Relaxed structures: HfO2

The crystal structure of HfO2 was changed from fluorite to Pca21 or P42/nmc. The composition was held, and the atoms and the lattice relaxed within each structure's symmetry.

HfO2 (P42/nmc), relaxed in PBE (CP2K):
{"group": "P4_2/nmc", "origin": 2, "cell": {"a": 3.569, "c": 5.2}, "sites": [["Hf", "2b", 0.25, 0.75, 0.75], ["O", "4d", 0.25, 0.25, 0.0551]]}
